Computed properties of Mn3PtPd2 (P4/mmm)

This crystal was derived from Mn3FeNi2 (P4/mmm; itself made from NiMn by substitution) by replacing Ni by Pd, then replacing Fe by Pt.

Method
The geometry is from PBEsol (VASP, 500 eV cutoff) under symmetry constraints. Single-point runs followed with OFR2 (VASP). Values from the machine-learned potential PET-OMat-S follow a separate relaxation.

Computing times, on virtual CPUs of a shared Intel Xeon server
Method | k-points | One run
PBEsol (VASP) | 13×13×4 | not given
OFR2 (VASP) | 13×13×4 | not given
r2SCAN (GPAW) | 13×13×4 | 12 min on 8 CPUs
PET-OMat-S | n/a | under 1 s on 1 CPU
PBEsol+DMFT (w2dynamics) | 16×16×6 | not given
One run is the wall time to compute the 6-atom cell from scratch, at fixed geometry with those k-points, plus any analysis of its bands, orbitals and charges, which differs between methods. DMFT's k-points and times are for primitive cells, which can have fewer atoms, and one run covers its bands and all the iterations of its loop.

The formation energy's elemental references include antiferromagnetic fcc Mn. The anisotropy is the energy with the spins across an axis, as a mean over such directions, less that with them along it. Here that axis is the crystal's main axis of symmetry. It is the spin-orbit part alone, with no dipolar or shape energy, for a perfectly ordered crystal at 0 K, from the magnetic force theorem on a finer k-mesh than the one listed (in the first method, 22×22×7). In tests on 17 metals, PBEsol gave the measured sign for 16, but came within a factor of two for only 10. OFR2 is an orbital-free form of r2SCAN, made for metals, which takes the density's Laplacian in place of the kinetic energy density. Bulk Mn3PtPd2 was computed with parallel spins. At its relaxed geometry under PBEsol, one antiparallel start ends about 155 meV per magnetic atom lower, so the moment, gap and stability given are not the ground state's.

Structure
The crystal is tetragonal (P4/mmm). Its primitive cell in extended XYZ format, in Å:
6
Lattice="2.9215 0 0 0 2.9215 0 0 0 10.1435" pbc="T T T"
Mn 0 0 0
Mn 0 0 3.378
Mn 0 0 6.766
Pt 1.461 1.461 5.072
Pd 1.461 1.461 1.688
Pd 1.461 1.461 8.456

Stability
At 0 K, PET-OMat-S finds no imaginary vibration in a supercell of 24 atoms.

Properties
Formation energy (eV/atom): PBEsol gives −0.140, PET-OMat-S gives −0.267
Spin moment per atom (μB): PBEsol gives 2.19, OFR2 gives 2.22
Volume per atom (Å³): PBEsol gives 14.43, PET-OMat-S gives 15.13
Magnetocrystalline anisotropy (positive for an easy axis), in meV/atom: PBEsol gives 0.178

It has no band gap in PBEsol. Dynamical mean-field theory (PBEsol+DMFT in w2dynamics; U = 6 eV and J = 0.76 eV on Mn d; U = 5.1 eV and J = 0.7 eV on Pd d) describes the paramagnet at 600 K. Such results depend on U and J. The paramagnet is a bad metal with frozen moments, and no quasiparticles at the Fermi level. It has unscreened d moments of up to 3.9 μB.